Relaxed structures: TlHF2

In TlHF2, a fraction x of the Tl atoms was replaced by In. Every composition used one cell of 12 atoms with 3 of these sites, and the atoms and the lattice relaxed.

Tl2InH3F6 (C2/m), unstable to distortion according to a learned potential, relaxed in r2SCAN (our DFT code):
{"group": "C2/m", "cell": {"a": 7.414, "b": 12.832, "c": 5.445, "beta": 117.18}, "sites": [["F", "4i", 0.0823, 0.5, 0.7348], ["F", "8j", 0.0755, 0.1643, 0.7348], ["H", "2d", 0, 0.5, 0.5], ["H", "4h", 0, 0.164, 0.5], ["In", "2a", 0, 0, 0], ["Tl", "4g", 0, 0.3334, 0]]}

Tl2InH3F6 (C2/m), unstable to distortion according to a learned potential, relaxed in LDA (CP2K):
{"group": "C2/m", "cell": {"a": 7.162, "b": 12.429, "c": 5.397, "beta": 116.72}, "sites": [["F", "4i", 0.0827, 0.5, 0.737], ["F", "8j", 0.0738, 0.1634, 0.7368], ["H", "2d", 0, 0.5, 0.5], ["H", "4h", 0, 0.163, 0.5], ["In", "2a", 0, 0, 0], ["Tl", "4g", 0, 0.3333, 0]]}

TlIn2H3F6 (C2/m), unstable to distortion according to a learned potential, relaxed in r2SCAN (our DFT code):
{"group": "C2/m", "cell": {"a": 7.42, "b": 12.851, "c": 5.39, "beta": 117.52}, "sites": [["F", "4i", 0.0747, 0.5, 0.7379], ["F", "8j", 0.0804, 0.1694, 0.7381], ["H", "2d", 0, 0.5, 0.5], ["H", "4h", 0, 0.1697, 0.5], ["In", "4g", 0, 0.3332, 0], ["Tl", "2a", 0, 0, 0]]}

TlIn2H3F6 (C2/m), unstable to distortion according to a learned potential, relaxed in LDA (CP2K):
{"group": "C2/m", "cell": {"a": 7.154, "b": 12.415, "c": 5.354, "beta": 116.85}, "sites": [["F", "4i", 0.0725, 0.5, 0.739], ["F", "8j", 0.0803, 0.1698, 0.7393], ["H", "2d", 0, 0.5, 0.5], ["H", "4h", 0, 0.1702, 0.5], ["In", "4g", 0, 0.3334, 0], ["Tl", "2a", 0, 0, 0]]}

InHF2 (C2/m), relaxed in PBEsol (our DFT code) (doubtful):
{"group": "C2/m", "cell": {"a": 7.247, "b": 4.184, "c": 5.473, "beta": 116.22}, "sites": [["F", "4i", 0.0777, 0.5, 0.7335], ["H", "2d", 0, 0.5, 0.5], ["In", "2a", 0, 0, 0]]}
